Relaxed structures: LaCuIn2

Films of LaCuIn2 were cut with (001), (100) or (110) faces. Each has the bulk's composition, and bare surfaces. Indices refer to the conventional cell of the ordered crystal (Cmcm). The in-plane lattice was held at the bulk's, and all atoms relaxed.

LaCuIn2 (Cmcm), relaxed in PBEsol:
{"group": "Cmcm", "cell": {"a": 4.505, "b": 11.051, "c": 7.282}, "sites": [["Cu", "4c", 0, 0.211, 0.25], ["In", "8f", 0, 0.3573, 0.55], ["La", "4c", 0, 0.0698, 0.75]]}

LaCuIn2 (Cmcm), relaxed in r2SCAN+SOC:
{"group": "Cmcm", "cell": {"a": 4.467, "b": 11.433, "c": 7.39}, "sites": [["Cu", "4c", 0, 0.214, 0.25], ["In", "8f", 0, 0.3505, 0.551], ["La", "4c", 0, 0.0636, 0.75]]}

The (001) surface of LaCuIn2 (Cmcm), 10.9 Å film, relaxed in r2SCAN:
12
Lattice="6.136 0.0928 0 -1.6934 4.1407 0 0 0 23.198" pbc="T T F"
In 3.855 1.577 6.532
La 0.74 0.303 7.602
Cu 2.214 3.322 8.005
In 3.692 1.51 9.418
In 0.637 2.677 10.09
Cu 2.257 0.923 11.599
La 3.759 3.954 11.599
In 0.637 2.677 13.108
In 3.692 1.51 13.78
Cu 2.214 3.322 15.193
La 0.74 0.303 15.596
In 3.855 1.577 16.666

The (001) surface of LaCuIn2 (Cmcm), 10.9 Å film, relaxed in PBEsol:
12
Lattice="5.9674 0.0073 0 -1.7049 4.169 0 0 0 23.198" pbc="T T F"
In 3.773 1.543 6.578
La 0.758 0.31 7.723
Cu 2.139 3.308 8.084
In 3.612 1.477 9.458
In 0.501 2.638 10.116
Cu 2.12 0.867 11.599
La 3.51 3.868 11.599
In 0.501 2.638 13.082
In 3.612 1.477 13.74
Cu 2.139 3.308 15.114
La 0.758 0.31 15.475
In 3.773 1.543 16.62

The (001) surface of LaCuIn2 (Cmcm), 10.9 Å film, relaxed in r2SCAN+SOC:
12
Lattice="6.1363 0.0964 0 -1.6909 4.1347 0 0 0 23.198" pbc="T T F"
In 3.854 1.576 6.533
La 0.74 0.303 7.602
Cu 2.214 3.319 8.004
In 3.693 1.51 9.417
In 0.64 2.675 10.091
Cu 2.26 0.924 11.599
La 3.764 3.953 11.599
In 0.64 2.675 13.107
In 3.693 1.51 13.781
Cu 2.214 3.319 15.194
La 0.74 0.303 15.596
In 3.854 1.576 16.665

The (100) surface of LaCuIn2 (Cmcm), 9.0 Å film, relaxed in r2SCAN:
32
Lattice="11.4291 0 0 0 7.386 0 0 0 19.7647" pbc="T T F"
In 9.872 0.369 6.297
In 9.872 3.324 6.297
In 1.557 4.062 6.297
In 1.557 7.017 6.297
La 6.972 1.847 6.562
La 4.457 5.54 6.562
Cu 3.233 1.847 6.731
Cu 8.196 5.54 6.731
La 0.829 1.847 8.575
La 10.6 5.54 8.575
In 4.18 0.377 8.82
Cu 8.985 1.847 8.789
In 4.18 3.316 8.82
In 7.249 4.07 8.82
Cu 2.444 5.54 8.789
In 7.249 7.009 8.82
In 9.895 0.377 10.945
In 9.895 3.316 10.945
In 1.534 4.07 10.945
In 1.534 7.009 10.945
Cu 3.271 1.847 10.976
Cu 8.158 5.54 10.976
La 6.544 1.847 11.19
La 4.885 5.54 11.19
Cu 8.948 1.847 13.034
Cu 2.481 5.54 13.034
La 1.258 1.847 13.203
La 10.171 5.54 13.203
In 4.158 0.369 13.468
In 4.158 3.324 13.468
In 7.272 4.062 13.468
In 7.272 7.017 13.468

The (100) surface of LaCuIn2 (Cmcm), 9.0 Å film, relaxed in PBEsol:
32
Lattice="11.0523 0 0 0 7.2818 0 0 0 19.7647" pbc="T T F"
In 9.486 0.356 6.28
In 9.486 3.285 6.28
In 1.566 3.997 6.28
In 1.566 6.926 6.28
La 6.564 1.82 6.591
La 4.488 5.461 6.591
Cu 3.225 1.82 6.724
Cu 7.827 5.461 6.724
La 0.805 1.82 8.539
La 10.247 5.461 8.539
Cu 8.69 1.82 8.755
Cu 2.363 5.461 8.755
In 4.043 0.353 8.861
In 4.043 3.287 8.861
In 7.009 3.994 8.861
In 7.009 6.928 8.861
In 9.569 0.353 10.904
In 9.569 3.287 10.904
In 1.483 3.994 10.904
In 1.483 6.928 10.904
Cu 3.163 1.82 11.01
Cu 7.889 5.461 11.01
La 6.331 1.82 11.225
La 4.721 5.461 11.225
Cu 8.752 1.82 13.041
Cu 2.301 5.461 13.041
La 1.038 1.82 13.174
La 10.015 5.461 13.174
In 3.96 0.356 13.484
In 3.96 3.285 13.484
In 7.092 3.997 13.484
In 7.092 6.926 13.484

The (100) surface of LaCuIn2 (Cmcm), 9.0 Å film, relaxed in r2SCAN+SOC:
32
Lattice="11.4323 0 0 0 7.3896 0 0 0 19.7647" pbc="T T F"
In 9.872 0.37 6.306
In 9.872 3.325 6.306
In 1.56 4.065 6.306
In 1.56 7.019 6.306
La 6.966 1.847 6.566
La 4.467 5.542 6.566
Cu 3.231 1.847 6.735
Cu 8.202 5.542 6.735
La 0.825 1.847 8.578
La 10.607 5.542 8.578
In 4.18 0.378 8.82
Cu 8.985 1.847 8.793
In 4.18 3.317 8.82
In 7.252 4.072 8.82
Cu 2.448 5.542 8.793
In 7.252 7.012 8.82
In 9.896 0.378 10.945
In 9.896 3.317 10.945
In 1.536 4.072 10.945
In 1.536 7.012 10.945
Cu 3.268 1.847 10.971
Cu 8.164 5.542 10.971
La 6.541 1.847 11.186
La 4.891 5.542 11.186
Cu 8.947 1.847 13.03
Cu 2.485 5.542 13.03
La 1.249 1.847 13.199
La 10.183 5.542 13.199
In 4.156 0.37 13.459
In 4.156 3.325 13.459
In 7.276 4.065 13.459
In 7.276 7.019 13.459

The (110) surface of LaCuIn2 (Cmcm), 8.3 Å film, relaxed in r2SCAN:
16
Lattice="7.386 0 0 0 6.1359 0 0 0 20.1597" pbc="T T F"
In 4.101 5.349 6.664
In 6.978 5.349 6.664
Cu 1.847 4.147 7.337
La 5.54 2.336 7.604
La 1.847 1.154 8.055
Cu 5.54 5.674 9.101
In 0.298 4.118 9.554
In 3.395 4.118 9.554
In 3.991 1.157 10.606
In 7.088 1.157 10.606
Cu 1.847 5.737 11.059
La 5.54 4.121 12.105
La 1.847 2.939 12.555
Cu 5.54 1.128 12.822
In 0.408 6.062 13.496
In 3.285 6.062 13.496

The (110) surface of LaCuIn2 (Cmcm), 8.3 Å film, relaxed in PBEsol:
16
Lattice="7.2818 0 0 0 5.9674 0 0 0 20.1597" pbc="T T F"
In 4.027 5.198 6.625
In 6.896 5.198 6.625
Cu 1.82 3.972 7.309
La 5.461 2.257 7.601
La 1.82 1.092 8.107
Cu 5.461 5.517 9.062
In 0.298 3.988 9.544
In 3.343 3.988 9.544
In 3.939 1.142 10.616
In 6.984 1.142 10.616
Cu 1.82 5.581 11.098
La 5.461 4.038 12.053
La 1.82 2.874 12.559
Cu 5.461 1.158 12.851
In 0.386 5.9 13.535
In 3.255 5.9 13.535

The (110) surface of LaCuIn2 (Cmcm), 8.3 Å film, relaxed in r2SCAN+SOC:
16
Lattice="7.3896 0 0 0 6.1361 0 0 0 20.1597" pbc="T T F"
In 4.105 5.357 6.671
In 6.979 5.357 6.671
Cu 1.847 4.16 7.341
La 5.542 2.342 7.609
La 1.847 1.164 8.056
Cu 5.542 5.669 9.106
In 0.301 4.121 9.555
In 3.394 4.121 9.555
In 3.996 1.155 10.605
In 7.088 1.155 10.605
Cu 1.847 5.742 11.054
La 5.542 4.111 12.103
La 1.847 2.934 12.55
Cu 5.542 1.116 12.819
In 0.41 6.054 13.488
In 3.284 6.054 13.488
